Relaxed structures: Si2GeSn

In Si2GeSn, one Sn atom in 8 (next to 2 Ge and 2 Sn) was replaced by As, Sb or Bi. All runs used one cell of 32 atoms, in which the atoms and the lattice relaxed.

Si2GeSn (Pmm2), relaxed in r2SCAN (our DFT code):
{"group": "Pmm2", "cell": {"a": 4.051, "b": 4.077, "c": 11.638}, "sites": [["Ge", "1a", 0, 0, 0.5973], ["Ge", "1b", 0, 0.5, 0.2545], ["Si", "1a", 0, 0, 0.1383], ["Si", "1c", 0.5, 0, 0.0276], ["Si", "1c", 0.5, 0, 0.4818], ["Si", "1d", 0.5, 0.5, 0.3713], ["Sn", "1b", 0, 0.5, 0.7352], ["Sn", "1d", 0.5, 0.5, 0.8941]]}

Si2GeSn (Pmm2), relaxed in HSE06 (our DFT code):
{"group": "Pmm2", "cell": {"a": 4.054, "b": 4.073, "c": 11.631}, "sites": [["Ge", "1a", 0, 0, 0.2543], ["Ge", "1b", 0, 0.5, 0.5979], ["Si", "1b", 0, 0.5, 0.1377], ["Si", "1c", 0.5, 0, 0.3713], ["Si", "1d", 0.5, 0.5, 0.0269], ["Si", "1d", 0.5, 0.5, 0.4822], ["Sn", "1a", 0, 0, 0.7359], ["Sn", "1c", 0.5, 0, 0.8937]]}

Si2GeSn (Pmm2), relaxed in LDA (CP2K):
{"group": "Pmm2", "cell": {"a": 4.0, "b": 4.028, "c": 11.43}, "sites": [["Ge", "1a", 0, 0, 0.2542], ["Ge", "1b", 0, 0.5, 0.5991], ["Si", "1b", 0, 0.5, 0.1376], ["Si", "1c", 0.5, 0, 0.3717], ["Si", "1d", 0.5, 0.5, 0.0258], ["Si", "1d", 0.5, 0.5, 0.4827], ["Sn", "1a", 0, 0, 0.7361], ["Sn", "1c", 0.5, 0, 0.8928]]}

As substituting for Sn (next to 2 Ge and 2 Sn) in Si2GeSn (Pmm2), 1 in 8, relaxed in r2SCAN (our DFT code):
{"group": "Fmm2", "cell": {"a": 8.139, "b": 16.099, "c": 23.199}, "sites": [["As", "4a", 0, 0, 0.1344], ["Ge", "4a", 0, 0, 0.3726], ["Ge", "4a", 0, 0, 0.8727], ["Ge", "8b", 0.25, 0.25, 0.2018], ["Ge", "8c", 0, 0.25, 0.8728], ["Ge", "8d", 0.247, 0, 0.1997], ["Si", "8b", 0.25, 0.25, 0.4315], ["Si", "8c", 0, 0.1239, 0.8134], ["Si", "8c", 0, 0.1249, 0.3142], ["Si", "8d", 0.2497, 0, 0.4304], ["Si", "16e", 0.2486, 0.1247, 0.2589], ["Si", "16e", 0.2491, 0.124, 0.9866], ["Sn", "4a", 0, 0, 0.6304], ["Sn", "8c", 0, 0.12, 0.055], ["Sn", "8c", 0, 0.128, 0.5523], ["Sn", "8c", 0, 0.2473, 0.133]]}

As substituting for Sn (next to 2 Ge and 2 Sn) in Si2GeSn (Pmm2), 1 in 8, relaxed in PBEsol (our DFT code):
{"group": "Fmm2", "cell": {"a": 8.126, "b": 16.067, "c": 23.12}, "sites": [["As", "4a", 0, 0, 0.8657], ["Ge", "4a", 0, 0, 0.1272], ["Ge", "4a", 0, 0, 0.6272], ["Ge", "8b", 0.25, 0.25, 0.2978], ["Ge", "8c", 0, 0.25, 0.6273], ["Ge", "8d", 0.2469, 0, 0.8005], ["Si", "8b", 0.25, 0.25, 0.0687], ["Si", "8c", 0, 0.1238, 0.1867], ["Si", "8c", 0, 0.1248, 0.6858], ["Si", "8d", 0.2499, 0, 0.5696], ["Si", "16e", 0.2485, 0.1245, 0.7409], ["Si", "16e", 0.2486, 0.1241, 0.0136], ["Sn", "4a", 0, 0, 0.37], ["Sn", "8c", 0, 0.1203, 0.9449], ["Sn", "8c", 0, 0.1283, 0.448], ["Sn", "8c", 0, 0.2476, 0.8667]]}

As substituting for Sn (next to 2 Ge and 2 Sn) in Si2GeSn (Pmm2), 1 in 8, relaxed in HSE06 (our DFT code):
{"group": "Fmm2", "cell": {"a": 8.137, "b": 16.095, "c": 23.177}, "sites": [["As", "4a", 0, 0, 0.134], ["Ge", "4a", 0, 0, 0.3727], ["Ge", "4a", 0, 0, 0.8727], ["Ge", "8b", 0.25, 0.25, 0.2016], ["Ge", "8c", 0, 0.25, 0.873], ["Ge", "8d", 0.247, 0, 0.1994], ["Si", "8b", 0.25, 0.25, 0.4317], ["Si", "8c", 0, 0.1239, 0.8133], ["Si", "8c", 0, 0.1249, 0.3141], ["Si", "8d", 0.2497, 0, 0.4306], ["Si", "16e", 0.2486, 0.1247, 0.2588], ["Si", "16e", 0.2491, 0.124, 0.9868], ["Sn", "4a", 0, 0, 0.6302], ["Sn", "8c", 0, 0.1199, 0.055], ["Sn", "8c", 0, 0.128, 0.5524], ["Sn", "8c", 0, 0.2473, 0.1328]]}

As substituting for Sn (next to 2 Ge and 2 Sn) in Si2GeSn (Pmm2), 1 in 8, relaxed in LDA (CP2K):
{"group": "Fmm2", "cell": {"a": 8.036, "b": 15.92, "c": 22.774}, "sites": [["As", "4a", 0, 0, 0.1334], ["Ge", "4a", 0, 0, 0.3728], ["Ge", "4a", 0, 0, 0.873], ["Ge", "8b", 0.25, 0.25, 0.201], ["Ge", "8c", 0, 0.25, 0.3728], ["Ge", "8d", 0.2479, 0, 0.1989], ["Si", "8b", 0.25, 0.25, 0.4318], ["Si", "8c", 0, 0.1237, 0.8133], ["Si", "8c", 0, 0.1248, 0.3141], ["Si", "8d", 0.2498, 0, 0.4309], ["Si", "16e", 0.2485, 0.1247, 0.2584], ["Si", "16e", 0.2491, 0.1241, 0.9874], ["Sn", "4a", 0, 0, 0.6295], ["Sn", "8c", 0, 0.121, 0.0556], ["Sn", "8c", 0, 0.128, 0.553], ["Sn", "8c", 0, 0.2477, 0.1327]]}

Sb substituting for Sn (next to 2 Ge and 2 Sn) in Si2GeSn (Pmm2), 1 in 8, relaxed in r2SCAN (our DFT code):
{"group": "Fmm2", "cell": {"a": 8.184, "b": 16.211, "c": 23.205}, "sites": [["Ge", "4a", 0, 0, 0.3726], ["Ge", "4a", 0, 0, 0.8727], ["Ge", "8b", 0.25, 0.25, 0.2021], ["Ge", "8c", 0, 0.25, 0.8728], ["Ge", "8d", 0.2437, 0, 0.7029], ["Sb", "4a", 0, 0, 0.1331], ["Si", "8b", 0.25, 0.25, 0.4306], ["Si", "8c", 0, 0.1246, 0.8142], ["Si", "8c", 0, 0.125, 0.3145], ["Si", "8d", 0.2499, 0, 0.4302], ["Si", "16e", 0.2487, 0.1246, 0.4854], ["Si", "16e", 0.2496, 0.1257, 0.2601], ["Sn", "4a", 0, 0, 0.6305], ["Sn", "8c", 0, 0.1269, 0.5523], ["Sn", "8c", 0, 0.1274, 0.0516], ["Sn", "8c", 0, 0.2496, 0.1333]]}

Sb substituting for Sn (next to 2 Ge and 2 Sn) in Si2GeSn (Pmm2), 1 in 8, relaxed in PBEsol (our DFT code):
{"group": "Fmm2", "cell": {"a": 8.169, "b": 16.18, "c": 23.129}, "sites": [["Ge", "4a", 0, 0, 0.3727], ["Ge", "4a", 0, 0, 0.8728], ["Ge", "8b", 0.25, 0.25, 0.2024], ["Ge", "8c", 0, 0.25, 0.8727], ["Ge", "8d", 0.2434, 0, 0.7029], ["Sb", "4a", 0, 0, 0.1331], ["Si", "8b", 0.25, 0.25, 0.4305], ["Si", "8c", 0, 0.1245, 0.8142], ["Si", "8c", 0, 0.1249, 0.3145], ["Si", "8d", 0.2499, 0, 0.4301], ["Si", "16e", 0.2487, 0.1246, 0.4852], ["Si", "16e", 0.2495, 0.1256, 0.2603], ["Sn", "4a", 0, 0, 0.6302], ["Sn", "8c", 0, 0.1273, 0.552], ["Sn", "8c", 0, 0.1277, 0.0515], ["Sn", "8c", 0, 0.2496, 0.1335]]}

Sb substituting for Sn (next to 2 Ge and 2 Sn) in Si2GeSn (Pmm2), 1 in 8, relaxed in HSE06 (our DFT code):
{"group": "Fmm2", "cell": {"a": 8.179, "b": 16.2, "c": 23.19}, "sites": [["Ge", "4a", 0, 0, 0.3727], ["Ge", "4a", 0, 0, 0.8728], ["Ge", "8b", 0.25, 0.25, 0.2018], ["Ge", "8c", 0, 0.2499, 0.8729], ["Ge", "8d", 0.2437, 0, 0.7026], ["Sb", "4a", 0, 0, 0.133], ["Si", "8b", 0.25, 0.25, 0.4308], ["Si", "8c", 0, 0.1246, 0.8142], ["Si", "8c", 0, 0.125, 0.3144], ["Si", "8d", 0.2499, 0, 0.4304], ["Si", "16e", 0.2487, 0.1245, 0.4857], ["Si", "16e", 0.2496, 0.1257, 0.26], ["Sn", "4a", 0, 0, 0.6303], ["Sn", "8c", 0, 0.127, 0.5523], ["Sn", "8c", 0, 0.1272, 0.0517], ["Sn", "8c", 0, 0.2495, 0.1331]]}

Sb substituting for Sn (next to 2 Ge and 2 Sn) in Si2GeSn (Pmm2), 1 in 8, relaxed in LDA (CP2K):
{"group": "Fmm2", "cell": {"a": 8.077, "b": 16.026, "c": 22.789}, "sites": [["Ge", "4a", 0, 0, 0.1271], ["Ge", "4a", 0, 0, 0.6273], ["Ge", "8b", 0.25, 0.25, 0.2989], ["Ge", "8c", 0, 0.25, 0.1272], ["Ge", "8d", 0.2426, 0, 0.2977], ["Sb", "4a", 0, 0, 0.8675], ["Si", "8b", 0.25, 0.25, 0.069], ["Si", "8c", 0, 0.1246, 0.1858], ["Si", "8c", 0, 0.1249, 0.6857], ["Si", "8d", 0.2499, 0, 0.5694], ["Si", "16e", 0.2484, 0.1246, 0.5138], ["Si", "16e", 0.2496, 0.1258, 0.7404], ["Sn", "4a", 0, 0, 0.3702], ["Sn", "8c", 0, 0.1269, 0.4469], ["Sn", "8c", 0, 0.1279, 0.9479], ["Sn", "8c", 0, 0.2496, 0.8672]]}

Bi substituting for Sn (next to 2 Ge and 2 Sn) in Si2GeSn (Pmm2), 1 in 8, relaxed in r2SCAN (our DFT code):
{"group": "Fmm2", "cell": {"a": 8.189, "b": 16.211, "c": 23.34}, "sites": [["Bi", "4a", 0, 0, 0.1333], ["Ge", "4a", 0, 0, 0.3723], ["Ge", "4a", 0, 0, 0.8728], ["Ge", "8b", 0.25, 0.25, 0.2017], ["Ge", "8c", 0, 0.2499, 0.373], ["Ge", "8d", 0.2373, 0, 0.7048], ["Si", "8b", 0.25, 0.25, 0.4304], ["Si", "8c", 0, 0.1252, 0.3143], ["Si", "8c", 0, 0.1253, 0.8148], ["Si", "8d", 0.2494, 0, 0.4301], ["Si", "16e", 0.2476, 0.1249, 0.4851], ["Si", "16e", 0.2489, 0.1261, 0.7604], ["Sn", "4a", 0, 0, 0.6308], ["Sn", "8c", 0, 0.1267, 0.5525], ["Sn", "8c", 0, 0.1292, 0.0497], ["Sn", "8c", 0, 0.2491, 0.1329]]}

Bi substituting for Sn (next to 2 Ge and 2 Sn) in Si2GeSn (Pmm2), 1 in 8, relaxed in PBEsol (our DFT code):
{"group": "Fmm2", "cell": {"a": 8.175, "b": 16.178, "c": 23.256}, "sites": [["Bi", "4a", 0, 0, 0.1332], ["Ge", "4a", 0, 0, 0.3724], ["Ge", "4a", 0, 0, 0.8729], ["Ge", "8b", 0.25, 0.25, 0.2021], ["Ge", "8c", 0, 0.2499, 0.3729], ["Ge", "8d", 0.237, 0, 0.7048], ["Si", "8b", 0.25, 0.25, 0.4302], ["Si", "8c", 0, 0.1251, 0.3144], ["Si", "8c", 0, 0.1252, 0.8148], ["Si", "8d", 0.2495, 0, 0.4301], ["Si", "16e", 0.2476, 0.125, 0.4849], ["Si", "16e", 0.2491, 0.126, 0.7607], ["Sn", "4a", 0, 0, 0.6303], ["Sn", "8c", 0, 0.1272, 0.5522], ["Sn", "8c", 0, 0.1297, 0.0496], ["Sn", "8c", 0, 0.2492, 0.1333]]}

Bi substituting for Sn (next to 2 Ge and 2 Sn) in Si2GeSn (Pmm2), 1 in 8, relaxed in HSE06 (our DFT code):
{"group": "Fmm2", "cell": {"a": 8.185, "b": 16.201, "c": 23.32}, "sites": [["Bi", "4a", 0, 0, 0.1334], ["Ge", "4a", 0, 0, 0.3723], ["Ge", "4a", 0, 0, 0.8728], ["Ge", "8b", 0.25, 0.25, 0.2014], ["Ge", "8c", 0, 0.2499, 0.3731], ["Ge", "8d", 0.237, 0, 0.7046], ["Si", "8b", 0.25, 0.25, 0.4306], ["Si", "8c", 0, 0.1252, 0.3143], ["Si", "8c", 0, 0.1253, 0.8147], ["Si", "8d", 0.2494, 0, 0.4302], ["Si", "16e", 0.2476, 0.1249, 0.4854], ["Si", "16e", 0.2489, 0.1261, 0.7603], ["Sn", "4a", 0, 0, 0.6305], ["Sn", "8c", 0, 0.1268, 0.5526], ["Sn", "8c", 0, 0.1288, 0.0498], ["Sn", "8c", 0, 0.249, 0.1327]]}

Bi substituting for Sn (next to 2 Ge and 2 Sn) in Si2GeSn (Pmm2), 1 in 8, relaxed in LDA (CP2K):
{"group": "Fmm2", "cell": {"a": 8.087, "b": 16.035, "c": 22.887}, "sites": [["Bi", "4a", 0, 0, 0.1326], ["Ge", "4a", 0, 0, 0.3725], ["Ge", "4a", 0, 0, 0.873], ["Ge", "8b", 0.25, 0.25, 0.2009], ["Ge", "8c", 0, 0.2499, 0.373], ["Ge", "8d", 0.2368, 0, 0.704], ["Si", "8b", 0.25, 0.25, 0.4307], ["Si", "8c", 0, 0.1251, 0.3142], ["Si", "8c", 0, 0.1252, 0.8147], ["Si", "8d", 0.2495, 0, 0.4305], ["Si", "16e", 0.2475, 0.125, 0.4859], ["Si", "16e", 0.2492, 0.1262, 0.76], ["Sn", "4a", 0, 0, 0.6299], ["Sn", "8c", 0, 0.1268, 0.5532], ["Sn", "8c", 0, 0.13, 0.0504], ["Sn", "8c", 0, 0.2495, 0.1326]]}
